Relaxed structures: TaNbAsP

Films of TaNbAsP with (010) faces were cut to different thicknesses. Each has the bulk's composition, and bare surfaces. Indices refer to the conventional cell of the ordered crystal (Cm). The in-plane lattice was held at the bulk's, and all atoms relaxed.

The (010) surface of TaNbAsP (Cm), 5.1 Å film, relaxed in r2SCAN (VASP):
24
Lattice="6.7894 -0.0015 0 -3.3898 11.5844 0 0 0 16.3697" pbc="T T F"
As 3.448 9.69 6.427
Nb 3.048 2.789 6.525
As 1.687 6.788 6.46
P 0.02 9.861 6.494
Ta 1.716 0.109 6.583
Ta 0.219 2.566 6.592
P -1.716 6.841 6.614
Nb 1.775 11.568 6.591
P 0.029 0.796 8.185
As 3.468 0.985 8.185
As 5.098 3.741 8.185
P 1.613 3.835 8.185
Ta -0.042 5.848 8.185
Nb 3.413 5.782 8.185
Ta -1.542 8.729 8.185
Nb 1.576 8.756 8.185
Ta 1.716 0.109 9.787
Ta 0.219 2.566 9.778
Nb 3.048 2.789 9.844
P -1.716 6.841 9.755
Nb 1.775 11.568 9.778
As 1.687 6.788 9.91
As 3.448 9.69 9.943
P 0.02 9.861 9.876

The (010) surface of TaNbAsP (Cm), 5.1 Å film, relaxed in PBEsol (GPAW):
24
Lattice="6.7585 -0.0002 0 -3.3721 11.4566 0 0 0 16.3697" pbc="T T F"
As 1.673 6.694 6.43
As 3.418 9.559 6.432
P 0.035 9.732 6.537
Nb 5.13 0 6.584
Ta 1.704 0.095 6.597
Ta 0.234 2.563 6.603
Nb 3.064 2.798 6.551
P -1.716 6.762 6.593
P 0.009 0.78 8.185
As 3.459 0.977 8.185
As 5.071 3.691 8.185
P 1.619 3.842 8.185
Nb 3.398 5.736 8.185
Ta -0.054 5.79 8.185
Ta -1.56 8.631 8.185
Nb 1.595 8.613 8.185
Nb 5.13 0 9.786
Ta 1.704 0.095 9.773
Ta 0.234 2.563 9.767
Nb 3.064 2.798 9.819
P -1.716 6.762 9.777
P 0.035 9.732 9.833
As 1.673 6.694 9.94
As 3.418 9.559 9.938

The (010) surface of TaNbAsP (Cm), 6.7 Å film, relaxed in r2SCAN (VASP):
32
Lattice="6.7894 -0.0015 0 -3.3898 11.5844 0 0 0 18.0545" pbc="T T F"
As 1.708 6.821 6.255
As 3.432 9.798 6.253
P -1.669 6.831 6.394
P -0.02 9.968 6.514
Nb 3.179 2.672 6.671
Nb 5.171 0.107 6.777
Ta 1.667 0.161 6.779
Ta 0.126 2.526 6.771
Ta -0.022 5.749 7.935
Nb 3.431 5.749 7.94
Ta -1.654 8.683 7.976
Nb 1.659 8.77 7.953
As 5.088 3.715 8.146
P 1.674 3.765 8.246
P 0.014 0.878 8.495
As 3.405 0.957 8.476
P -1.681 6.671 9.56
As 1.71 6.749 9.579
P -0.02 9.557 9.809
As 3.393 9.507 9.909
Ta 0.041 2.891 10.078
Nb 3.354 2.978 10.101
Ta -1.717 11.541 10.12
Nb 1.736 11.541 10.114
Nb 3.476 5.9 11.278
Ta -0.028 5.954 11.276
Ta -1.568 8.318 11.283
Nb 1.485 8.464 11.384
P 1.675 4.176 11.54
P 0.026 1.038 11.66
As 3.403 1.029 11.8
As 5.127 4.006 11.802

The (010) surface of TaNbAsP (Cm), 6.7 Å film, relaxed in PBEsol (GPAW):
32
Lattice="6.7585 -0.0002 0 -3.3721 11.4566 0 0 0 18.0545" pbc="T T F"
As 1.705 6.774 6.255
As 3.406 9.653 6.263
P -1.664 6.76 6.4
P -0.006 9.834 6.526
Nb 3.146 2.656 6.675
Ta 1.655 0.139 6.783
Nb 5.146 0.104 6.773
Ta 0.152 2.525 6.768
Ta -0.011 5.679 7.947
Nb 3.406 5.696 7.952
Ta -1.651 8.596 8.005
Nb 1.661 8.679 7.995
As 5.058 3.673 8.14
P 1.679 3.746 8.277
P 0.009 0.861 8.486
As 3.391 0.937 8.46
P -1.677 6.589 9.568
As 1.705 6.665 9.595
P -0.007 9.474 9.777
As 3.372 9.401 9.915
Ta 0.035 2.868 10.05
Nb 3.347 2.951 10.059
Ta -1.697 11.407 10.108
Nb 1.72 11.424 10.102
Nb 3.46 5.832 11.281
Ta -0.031 5.867 11.272
Ta -1.534 8.254 11.286
Nb 1.46 8.385 11.379
P 1.68 4.106 11.528
P 0.022 1.031 11.655
As 3.391 1.045 11.799
As 5.092 3.924 11.791

The (010) surface of TaNbAsP (Cm), 8.4 Å film, relaxed in r2SCAN (VASP):
40
Lattice="6.7894 -0.0015 0 -3.3898 11.5844 0 0 0 19.7394" pbc="T T F"
As 3.447 9.706 6.334
As 1.698 6.757 6.41
P 0.001 9.908 6.523
Nb 5.201 0.022 6.608
Ta 1.659 0.129 6.627
Ta 0.213 2.561 6.611
Nb 3.053 2.798 6.559
P -1.695 6.789 6.571
As 5.098 3.795 7.985
Nb 3.394 5.796 8.128
Ta -1.578 8.673 8.082
Nb 1.609 8.736 8.062
As 3.426 0.978 8.234
P 1.641 3.848 8.243
Ta -0.026 5.844 8.164
P 0.022 0.885 8.294
Ta -0.008 2.854 9.87
Nb 3.37 2.976 9.87
P -1.681 6.774 9.87
As 1.694 6.805 9.87
As 3.416 9.525 9.87
P 0.02 9.635 9.87
Ta -1.691 11.502 9.87
Nb 1.747 11.527 9.87
P 0.022 0.885 11.445
As 3.426 0.978 11.506
P 1.641 3.848 11.497
Ta -0.026 5.844 11.575
Nb 3.394 5.796 11.611
Ta -1.578 8.673 11.658
Nb 1.609 8.736 11.678
As 5.098 3.795 11.755
Nb 5.201 0.022 13.132
Ta 1.659 0.129 13.112
Ta 0.213 2.561 13.128
Nb 3.053 2.798 13.181
P -1.695 6.789 13.168
P 0.001 9.908 13.216
As 1.698 6.757 13.33
As 3.447 9.706 13.405

The (010) surface of TaNbAsP (Cm), 8.4 Å film, relaxed in PBEsol (GPAW):
40
Lattice="6.7585 -0.0002 0 -3.3721 11.4566 0 0 0 19.7394" pbc="T T F"
As 1.693 6.678 6.391
As 3.428 9.584 6.375
Nb 5.167 0.038 6.611
Ta 1.652 0.127 6.632
Ta 0.224 2.578 6.629
Nb 3.046 2.792 6.579
P -1.686 6.711 6.562
P 0.009 9.786 6.559
As 5.066 3.748 8.005
Ta -1.58 8.572 8.109
Nb 1.617 8.628 8.074
As 3.416 0.964 8.234
Nb 3.378 5.737 8.15
Ta -0.023 5.769 8.175
P 0.012 0.872 8.291
P 1.646 3.825 8.271
Ta -0.011 2.826 9.87
Nb 3.358 2.94 9.87
P -1.682 6.677 9.87
As 1.686 6.727 9.87
As 3.395 9.416 9.87
P 0.028 9.512 9.87
Ta -1.677 11.377 9.87
Nb 1.735 11.399 9.87
P 0.012 0.872 11.448
As 3.416 0.964 11.505
P 1.646 3.825 11.469
Nb 3.378 5.737 11.589
Ta -0.023 5.769 11.565
Ta -1.58 8.572 11.631
As 5.066 3.748 11.734
Nb 1.617 8.628 11.665
Nb 5.167 0.038 13.128
Ta 1.652 0.127 13.107
Ta 0.224 2.578 13.111
Nb 3.046 2.792 13.161
P -1.686 6.711 13.177
P 0.009 9.786 13.181
As 1.693 6.678 13.349
As 3.428 9.584 13.365
